Relaxed structures: In10Sn4Bi

Films of In10Sn4Bi were cut with (100) or (101) faces. Each has the bulk's composition, and bare surfaces. Indices refer to the conventional cell of the ordered crystal (I4/m). On the cubic axes of the simpler crystal in which Sn and Bi aren't told apart, (100) is of the type {310} and (101) is of the type {531}. The in-plane lattice was held at the bulk's, and all atoms relaxed.

In10Sn4Bi (I4/m), relaxed in PBEsol (our DFT code):
{"group": "I4/m", "cell": {"a": 10.734, "c": 7.829}, "sites": [["Bi", "2a", 0, 0, 0], ["In", "4d", 0, 0.5, 0.25], ["In", "16i", 0.0927, 0.1996, 0.2757], ["Sn", "8h", 0.1179, 0.6866, 0.5]]}

In10Sn4Bi (I4/m), relaxed in BLYP (SIESTA) (doubtful: it relaxed to a cell whose proportions differ from the given one's by over 8%):
{"group": "I4/m", "cell": {"a": 11.986, "c": 7.671}, "sites": [["Bi", "2a", 0, 0, 0], ["In", "4d", 0, 0.5, 0.25], ["In", "16i", 0.1014, 0.2044, 0.2545], ["Sn", "8h", 0.0991, 0.6992, 0.5]]}

The (100) surface of In10Sn4Bi (I4/m), 11.2 Å film, relaxed in r2SCAN (our DFT code):
30
Lattice="7.7215 0 0 0 11.0141 0 0 0 23.12" pbc="T T F"
Sn 3.861 1.861 6.901
In 2.34 6.913 7.24
In 5.382 6.913 7.24
Sn 0 9.132 7.722
In 2.149 4.054 8.056
In 5.572 4.054 8.056
In 2.016 0.26 8.578
In 5.706 0.26 8.578
Sn 0 2.454 9.612
Bi 3.861 6.002 10.088
In 1.572 8.119 10.076
In 6.15 8.119 10.076
Sn 3.861 10.036 10.815
In 1.744 4.24 11.414
In 5.977 4.24 11.414
In 2.116 1.267 11.706
In 5.605 1.267 11.706
Sn 0 6.485 12.305
In 2.289 8.402 13.044
In 5.432 8.402 13.044
Bi 0 10.519 13.032
Sn 3.861 3.053 13.508
In 1.845 5.247 14.542
In 5.876 5.247 14.542
In 1.711 1.453 15.064
In 6.01 1.453 15.064
Sn 3.861 7.39 15.398
In 1.521 9.608 15.88
In 6.2 9.608 15.88
Sn 0 3.646 16.219

The (100) surface of In10Sn4Bi (I4/m), 11.2 Å film, relaxed in PBEsol (our DFT code):
30
Lattice="7.8662 0 0 0 10.7032 0 0 0 23.12" pbc="T T F"
Sn 3.933 1.804 6.961
In 2.433 6.766 7.382
In 5.433 6.766 7.382
Sn 0 8.892 7.7
In 2.25 3.934 8.226
In 5.616 3.934 8.226
In 2.053 0.241 8.576
In 5.813 0.241 8.576
Sn 0 2.339 9.613
In 1.519 7.903 10.107
In 6.347 7.903 10.107
Bi 3.933 5.898 10.257
Sn 3.933 9.704 10.73
In 1.732 4.135 11.445
In 6.135 4.135 11.445
In 2.202 1.217 11.675
In 5.665 1.217 11.675
Sn 0 6.351 12.39
Bi 0 10.157 12.863
In 2.414 8.151 13.013
In 5.453 8.151 13.013
Sn 3.933 3.012 13.507
In 1.88 5.11 14.544
In 5.986 5.11 14.544
In 1.683 1.417 14.894
In 6.183 1.417 14.894
Sn 3.933 7.163 15.42
In 1.5 9.289 15.738
In 6.366 9.289 15.738
Sn 0 3.548 16.159
